Orthorhombic Hf2Fe2IrRhAlIn from first principles

This crystal was built from Hf2Fe2IrRhAl2 (P-4m2) by replacing 50% of the Al by In in an ordered pattern.

Method
r2SCAN: meta-GGA DFT (our DFT code), gave the structure
PBEsol: plane-wave DFT (our DFT code), relaxed for itself
PET-OMat-S: machine-learned potential, relaxed for itself

Computing times, on virtual CPUs of a shared AMD EPYC server
Method | k-points | One run
r2SCAN (our DFT code) | 5×5×5 | 2.5 min on 1 CPU
r2SCAN (VASP) | 5×5×5 | not given
PBEsol (our DFT code) | 5×5×5 | 1.7 min on 1 CPU
TPSS (VASP) | 5×5×5 | not given
HSE06 (our DFT code) | 5×5×5 | 1.9 min on 8 CPUs
HSE12 (our DFT code) | 5×5×5 | 2.1 min on 8 CPUs
PET-OMat-S | n/a | under 1 s on 1 CPU
One run is the wall time to compute the 16-atom cell from scratch, at fixed geometry with those k-points, plus any analysis of its bands, orbitals and charges, which differs between methods.

The properties listed below are for a state with no moment on Fe. The density of states is a broadened average over interpolated bands, and can be 20% or more from the value at the Fermi level itself.

Structure
The crystal is orthorhombic (I212121). Its primitive cell in fractional coordinates:
a, b, c = 6.238, 6.239, 7.627 Å; α, β, γ = 114.14°, 114.14°, 90°
In 0.6262 0.1262 0.7525
In 0.8738 0.8738 0.2475
Al 0.1251 0.6251 0.7501
Al 0.3749 0.3749 0.2499
Fe 0.0125 0 0
Fe 0.4875 0.5 0
Fe 0.25 0.7383 0.5
Fe 0.75 0.2617 0.5
Rh 0.0139 0.5 0
Rh 0.4861 0 0
Hf 0.3765 0.8765 0.2529
Hf 0.8728 0.3728 0.2455
Hf 0.1235 0.1235 0.7471
Hf 0.6272 0.6272 0.7545
Ir 0.25 0.2641 0.5
Ir 0.75 0.7359 0.5

Stability
At 0 K, PET-OMat-S finds no imaginary vibration in a supercell of 64 atoms. Its r2SCAN energy of mixing from Hf2Fe2IrRhAl2 and Hf2Fe2IrRhIn2 in the P-4m2 structure is +4 meV/atom.

Properties
Formation energy (eV/atom): r2SCAN gives −0.525, PBEsol gives −0.574, PET-OMat-S gives −0.556
Volume per atom (Å³): r2SCAN gives 15.14, PBEsol gives 14.90, PET-OMat-S gives 15.38
Bulk modulus (GPa): PET-OMat-S gives 175
Density of states within 0.4 eV of E_F (states/eV per atom): r2SCAN gives 0.23, PBEsol gives 0.35

It has no band gap in r2SCAN, and the states at the Fermi level are mainly Fe d.